Relaxed structures: Mn2CoSn

In Mn2CoSn, one Mn atom in 16 (next to 4 Co and 4 Mn) was replaced by Ni, Zn or Mo. All runs used one cell of 32 atoms, in which the atoms and the lattice relaxed.

Ni substituting for Mn (next to 4 Co and 4 Mn) in Mn2CoSn (F-43m), 1 in 16, spin-polarized, relaxed in PBEsol (doubtful):
{"group": "F-43m", "cell": {"a": 11.85}, "sites": [["Co", "16e", 0.1215, 0.1215, 0.8785], ["Co", "16e", 0.1265, 0.1265, 0.3735], ["Mn", "4c", 0.25, 0.25, 0.25], ["Mn", "16e", 0.1246, 0.1246, 0.6246], ["Mn", "16e", 0.1256, 0.1256, 0.1256], ["Mn", "24f", 0, 0, 0.2514], ["Ni", "4d", 0.25, 0.25, 0.75], ["Sn", "4a", 0, 0, 0], ["Sn", "4b", 0, 0, 0.5], ["Sn", "24g", 0.0053, 0.25, 0.75]]}

Zn substituting for Mn (next to 4 Co and 4 Mn) in Mn2CoSn (F-43m), 1 in 16, spin-polarized, relaxed in PBEsol (doubtful):
{"group": "F-43m", "cell": {"a": 11.915}, "sites": [["Co", "16e", 0.1225, 0.1225, 0.8775], ["Co", "16e", 0.1256, 0.1256, 0.3744], ["Mn", "4c", 0.25, 0.25, 0.25], ["Mn", "16e", 0.1244, 0.1244, 0.6244], ["Mn", "16e", 0.1249, 0.1249, 0.1249], ["Mn", "24f", 0, 0, 0.25], ["Sn", "4a", 0, 0, 0], ["Sn", "4b", 0, 0, 0.5], ["Sn", "24g", 0.0018, 0.25, 0.75], ["Zn", "4d", 0.25, 0.25, 0.75]]}

Mo substituting for Mn (next to 4 Co and 4 Mn) in Mn2CoSn (F-43m), 1 in 16, spin-polarized, relaxed in PBEsol (doubtful):
{"group": "F-43m", "cell": {"a": 11.879}, "sites": [["Co", "16e", 0.1223, 0.1223, 0.8777], ["Co", "16e", 0.1259, 0.1259, 0.3741], ["Mn", "4c", 0.25, 0.25, 0.25], ["Mn", "16e", 0.1247, 0.1247, 0.1247], ["Mn", "16e", 0.1257, 0.1257, 0.6257], ["Mn", "24f", 0, 0, 0.2511], ["Mo", "4d", 0.25, 0.25, 0.75], ["Sn", "4a", 0, 0, 0], ["Sn", "4b", 0, 0, 0.5], ["Sn", "24g", 0.0012, 0.25, 0.75]]}
